Monoclinic TaMoRe2 from first principles

This crystal was derived from TaNbRe2 (P2/m; itself made from TaRe by substitution) by replacing Nb by Mo.

We optimised the atoms and lattice with plane-wave PBE in GPAW, keeping the symmetry. We then ran r2SCAN (VASP) on the result. For comparison we relaxed it with the machine-learned potential PET-MAD-S 1.6.

Computing times, on virtual CPUs of a shared server
Method | k-points | One run
PBE (GPAW) | 14×9×8 | 2.1 min on 8 CPUs
r2SCAN (VASP) | 14×9×8 | not given
PET-MAD-S 1.6 | n/a | under 1 s on 1 CPU
One run is the wall time to compute the 4-atom cell from scratch, at fixed geometry with those k-points, plus any analysis of its bands, orbitals and charges, which differs between methods.

The density of states is a broadened average over interpolated bands, and can be 20% or more from the value at the Fermi level itself. The Fermi velocity is from interpolated bands, which at times puts it 10 to 20% too low.

Property | PBE | PET-MAD-S 1.6 | r2SCAN
Formation energy (eV/atom) | −0.050 | −0.100 | n/a
Volume per atom (Å³) | 15.87 | 15.65 | n/a
Bulk modulus (GPa) | n/a | 207 | n/a
Density of states at E_F (states/eV per atom) | 0.79 | n/a | 0.72
Mean Fermi velocity (10⁵ m/s) | 5.3 | n/a | 5.6

It has no band gap in PBE, and the states at the Fermi level are mainly Re d and Mo d.

At 0 K, PET-MAD-S 1.6 finds no imaginary vibration in a supercell of 64 atoms.

The crystal is monoclinic (P2/m). Its primitive cell in JSON:
{"lattice_angstrom": [[2.7588, 0.0, -0.0158], [0.0, 4.4665, 0.0], [-0.881, 0.0, 5.1571]], "species": ["Mo", "Ta", "Re", "Re"], "fractional": [[0.0, 0.5, 0.5], [0.5, 0.5, 0.0], [0.7477, 0.0, 0.7465], [0.2523, 0.0, 0.2535]]}